Relaxed structures: Ru3Ni

Films of Ru3Ni with (110) faces were cut to different thicknesses. Each has the bulk's composition, and bare surfaces. Indices refer to the conventional cell of the ordered crystal (Pmmm). On the cubic axes of the simpler crystal in which Ni and Ru aren't told apart, (110) is of the type {111}. The in-plane lattice was held at the bulk's, and all atoms relaxed.

The (110) surface of Ru3Ni (Pmmm), 4.3 Å film, relaxed in PBEsol (GPAW):
8
Lattice="4.5505 0.0001 0 -0.0002 5.1832 0 0 0 15.1515" pbc="T T F"
Ni 2.975 0 6.532
Ru 0.694 1.269 6.567
Ru 3.049 2.592 6.606
Ru 0.694 3.915 6.567
Ru 1.457 2.592 8.546
Ni 1.53 0 8.619
Ru 3.811 1.269 8.584
Ru 3.811 3.915 8.584

The (110) surface of Ru3Ni (Pmmm), 6.5 Å film, relaxed in PBEsol (GPAW):
12
Lattice="4.5505 0.0001 0 -0.0002 5.1832 0 0 0 17.3022" pbc="T T F"
Ni 3.018 0 6.549
Ru 0.722 1.258 6.553
Ru 3.063 2.592 6.592
Ru 0.722 3.926 6.553
Ni 1.487 0 8.651
Ru 3.762 1.286 8.651
Ru 1.487 2.592 8.651
Ru 3.762 3.898 8.651
Ru 2.252 1.258 10.749
Ru 4.461 2.592 10.71
Ru 2.252 3.926 10.749
Ni 4.506 0 10.753

The (110) surface of Ru3Ni (Pmmm), 8.6 Å film, relaxed in PBEsol (GPAW):
16
Lattice="4.5505 0.0001 0 -0.0002 5.1832 0 0 0 19.4529" pbc="T T F"
Ni 2.99 0.001 6.529
Ru 0.724 1.251 6.553
Ru 3.057 2.592 6.584
Ru 0.724 3.933 6.553
Ru 3.799 1.264 8.601
Ru 3.799 3.92 8.601
Ni 1.521 0.001 8.687
Ru 1.516 2.592 8.66
Ni 4.472 0.001 10.766
Ru 4.477 2.592 10.793
Ru 2.194 1.264 10.852
Ru 2.194 3.92 10.852
Ni 3.003 0.001 12.924
Ru 0.718 1.251 12.9
Ru 2.936 2.592 12.869
Ru 0.718 3.933 12.9
